ScMn2Al4 (I4/mmm)

ScMn2Al4 was modelled from ScMn2Ga4 (I4/mmm) by replacing Ga by Al.

How was it computed?
Structure relaxed by r2SCAN in a DFT program. Relaxed separately: PBEsol and the machine-learned potential MACE-MPA-0.

Computing times, on virtual CPUs of a shared AMD EPYC server
Method | k-points | One run
r2SCAN | 9×9×9 | 93 s on 1 CPU
PBEsol | 9×9×9 | 46 s on 1 CPU
r2SCAN+rVV10 | 9×9×9 | 75 s on 1 CPU
MACE-MPA-0 | n/a | under 1 s on 1 CPU
PBEsol+DMFT (w2dynamics) | 10×10×10 | not given
One run is the wall time to compute the 7-atom cell from scratch, at fixed geometry with those k-points, plus any analysis of its bands, orbitals and charges, which differs between methods. DMFT's k-points and times are for primitive cells, which can have fewer atoms, and one run covers its bands and all the iterations of its loop.

r2SCAN tends to overstate a metal's moments. The formation energy's elemental references include antiferromagnetic fcc Mn. Bulk ScMn2Al4 was computed with parallel spins. At its relaxed geometry under PBEsol, the lower of two antiparallel starts ends within 15 meV per magnetic atom, so the true order is left open. That test may not hold for r2SCAN, which finds much larger moments.

What does the calculation predict?
Property | Method and value
Formation energy (eV/atom) | r2SCAN gives −0.368, PBEsol gives −0.315, MACE-MPA-0 gives −0.342
Spin moment per atom (μB) | r2SCAN gives 0.64, PBEsol gives 0.46
Volume per atom (Å³) | r2SCAN gives 15.54, PBEsol gives 14.73, MACE-MPA-0 gives 15.09
Bulk modulus (GPa) | r2SCAN gives 91, PBEsol gives 116, MACE-MPA-0 gives 91

It has no band gap in r2SCAN. The hybrid HISS in a DFT program has no result, as its electronic state failed the program's own checks. Dynamical mean-field theory (PBEsol+DMFT in w2dynamics; U = 6 eV and J = 0.76 eV on Mn d) describes the paramagnet at 600 K. Such results depend on U and J. The paramagnet is a bad metal, in which d electrons of Mn scatter too strongly to form quasiparticles, so it has no mass enhancement. It has unscreened d moments of up to 2.0 μB.

What is known of its stability?
At 0 K, PBEsol finds no imaginary vibration at the zone centre.

Where are the atoms?
The crystal is tetragonal (I4/mmm). Its primitive cell in extended XYZ format, in Å:
7
Lattice="-3.2491 3.2491 2.5761 3.2491 -3.2491 2.5761 3.2491 3.2491 -2.5761" pbc="T T T"
Sc 0 0 0
Mn 0 3.249 1.288
Mn 3.249 0 1.288
Al 1.959 1.959 0
Al 1.29 1.29 2.576
Al 1.29 -1.29 2.576
Al -1.29 1.29 2.576